Crystal record: AgAuSn6Bi2 (C2)

This crystal was modelled from NiAuSn6Bi2 (C2; itself made from AuSn4 by substitution) by replacing Ni by Ag.

We optimised the atoms and lattice with plane-wave PBEsol, keeping the symmetry. For comparison we relaxed it with the machine-learned potential MACE-MPA-0 and r2SCAN+rVV10.

Computing times, on virtual CPUs of a shared Intel Xeon (Granite Rapids) server
Method | k-points | One run
PBEsol | 6×6×5 | 3.8 min on 2 CPUs
r2SCAN+rVV10 | 6×6×5 | 1.9 min on 4 CPUs
MACE-MPA-0 | n/a | under 1 s on 1 CPU
One run is the wall time to compute the 10-atom cell from scratch, at fixed geometry with those k-points, plus any analysis of its bands, orbitals and charges, which differs between methods.

A machine-learned potential finds that this structure, once disturbed, distorts and gains at least 7 meV per atom. The density of states is a broadened average over interpolated bands, and can be 20% or more from the value at the Fermi level itself.

data_AgAuSn6Bi2
_symmetry_space_group_name_H-M 'C2'
_symmetry_Int_Tables_number 5
_cell_length_a 6.607
_cell_length_b 11.949
_cell_length_c 6.584
_cell_angle_alpha 90
_cell_angle_beta 90.2
_cell_angle_gamma 90
loop_
_atom_site_label
_atom_site_fract_x
_atom_site_fract_y
_atom_site_fract_z
Ag1 0 0.0036 0
Sn1 0.1613 0.387 0.1625
Sn2 0.1624 0.8715 0.3352
Sn3 0.1671 0.1339 0.6649
Au1 0 0.499 0.5
Bi1 0.3303 0.1466 0.1742

Property | PBEsol | MACE-MPA-0 | r2SCAN+rVV10
Formation energy (eV/atom) | −0.036 | −0.007 | 0.076
Volume per atom (Å³) | 25.99 | 27.48 | 26.28
Density of states at E_F (states/eV per atom) | 0.47 | n/a | 0.45

It has no band gap in PBEsol.

At 0 K, MACE-MPA-0 finds almost no stiffness against one strain.